Relaxed structures: WSe2

Biaxial strain was applied to WSe2 in the (0001) plane. Positive strain is tensile. The atoms and the rest of the lattice relaxed, so that the only stress is the imposed one.

WSe2 (P63/mmc), -4.5% biaxial strain in the (0001) plane, relaxed in PBE+D3(BJ) (VASP):
{"group": "P6_3/mmc", "cell": {"a": 3.133, "c": 13.025}, "sites": [["Se", "4f", "1/3", "2/3", 0.6161], ["W", "2c", "1/3", "2/3", 0.25]]}

WSe2 (P63/mmc), -4.5% biaxial strain in the (0001) plane, other dimensions held, relaxed in PBE+D3(BJ) (VASP):
{"group": "P6_3/mmc", "cell": {"a": 3.133, "c": 12.79}, "sites": [["Se", "4f", "1/3", "2/3", 0.6139], ["W", "2c", "1/3", "2/3", 0.25]]}
